Crystal record: Hf3Se2S3Te (P1)

This crystal was built from Hf3Se5Te (R3; itself made from HfSe2 by substitution) by replacing 60% of the Se by S in an ordered pattern.

Method
We optimised the atoms and lattice with plane-wave HSE06+D3 in VASP. For comparison we relaxed it with r2SCAN+D3(BJ) (our DFT code) and the machine-learned potential PET-OMat-S+D3(BJ).

Computing times, on virtual CPUs of a shared AMD EPYC server
Method | k-points | One run
HSE06+D3 (VASP) | 2×2×2 | not given
r2SCAN+D3(BJ) (our DFT code) | 5×5×5 | 3.3 min on 1 CPU
r2SCAN+rVV10 (VASP) | 5×5×5 | not given
MN12-L (VASP) | 5×5×5 | not given
r2SCANh (VASP) | 3×3×3 | not given
PET-OMat-S+D3(BJ) | n/a | under 1 s on 1 CPU
One run is the wall time to compute the 9-atom cell from scratch, at fixed geometry with those k-points, plus any analysis of its bands, orbitals and charges, which differs between methods. Semilocal runs correct the energies, forces and stresses of HSE06+D3 (VASP) for a coarse k-mesh, and a single run's time leaves them out.

Spin-orbit coupling is left out of the properties listed below, though the crystal holds Te. The formation energy's elemental references include the S8 molecule. HSE06+D3 (VASP): In tests on layered crystals, this functional mostly had a layer's own lattice within 1%, but put the layers 2 to 3% too far apart. The HSE06+D3 k-mesh is coarse, which can put its gap about 0.1 eV off.

Structure
The crystal is triclinic, P1 (No. 1), with a = 6.415 Å, b = 6.418 Å, c = 7.310 Å, α = 65.1°, β = 65.4°, γ = 60.0°. Its sites are S (0.406, 0.733, 0.776), (0.932, 0.932, 0.209), (0.074, 0.409, 0.776); Se (0.592, 0.592, 0.239), (0.739, 0.085, 0.747); Te (0.248, 0.239, 0.283); Hf (0.002, 0.674, 0.991), (0.678, 0.337, 0.989), (0.329, 0.999, 0.990).

Properties
Band gap (eV): HSE06+D3 gives 1.15, r2SCAN+D3(BJ) gives 0.81
Formation energy (eV/atom): r2SCAN+D3(BJ) gives −1.618, PET-OMat-S+D3(BJ) gives −1.427
Volume per atom (Å³): HSE06+D3 gives 25.36, r2SCAN+D3(BJ) gives 25.17, PET-OMat-S+D3(BJ) gives 24.03
Bulk modulus (GPa): PET-OMat-S+D3(BJ) gives 33

In HSE06+D3 the gap is indirect; the valence edge is mainly Te p, Se p and S p; the conduction edge is mainly Hf d. LDA in the program GPAW disagrees on the band gap, giving 0.37 eV. Local-orbital rev-vdW-DF2 in the program CP2K disagrees on the band gap, giving 0.48 eV.

Stability
At 0 K, HSE06+D3 finds no imaginary vibration at the zone centre.